Relaxed structures: Al3B3N4P2

In Al3B3N4P2, every P atom was replaced by As or Sb. Each began in the structure of Al3B3N4P2, and the atoms and the lattice relaxed within its symmetry.

Al3B3N4P2 (Amm2), unstable to distortion according to a learned potential, relaxed in PBE+D3(BJ) (VASP):
{"group": "Amm2", "cell": {"a": 6.281, "b": 3.057, "c": 16.194}, "sites": [["Al", "2a", 0, 0, 0.3226], ["Al", "2b", 0.5, 0, 0.0982], ["Al", "2b", 0.5, 0, 0.7586], ["B", "2a", 0, 0, 0.0325], ["B", "2a", 0, 0, 0.6698], ["B", "2b", 0.5, 0, 0.457], ["N", "2a", 0, 0, 0.124], ["N", "2a", 0, 0, 0.7585], ["N", "2b", 0.5, 0, 0.2066], ["N", "2b", 0.5, 0, 0.5439], ["P", "2a", 0, 0, 0.4675], ["P", "2b", 0.5, 0, 0.894]]}

Al3B3N4As2 (Amm2), held on the lattice of Al3B3N4P2, relaxed in PBE+D3(BJ) (VASP):
{"group": "Amm2", "cell": {"a": 6.284, "b": 3.057, "c": 16.193}, "sites": [["Al", "2a", 0, 0, 0.3193], ["Al", "2b", 0.5, 0, 0.0987], ["Al", "2b", 0.5, 0, 0.7555], ["As", "2a", 0, 0, 0.4654], ["As", "2b", 0.5, 0, 0.8923], ["B", "2a", 0, 0, 0.0359], ["B", "2a", 0, 0, 0.6698], ["B", "2b", 0.5, 0, 0.4606], ["N", "2a", 0, 0, 0.1258], ["N", "2a", 0, 0, 0.7576], ["N", "2b", 0.5, 0, 0.2058], ["N", "2b", 0.5, 0, 0.5465]]}
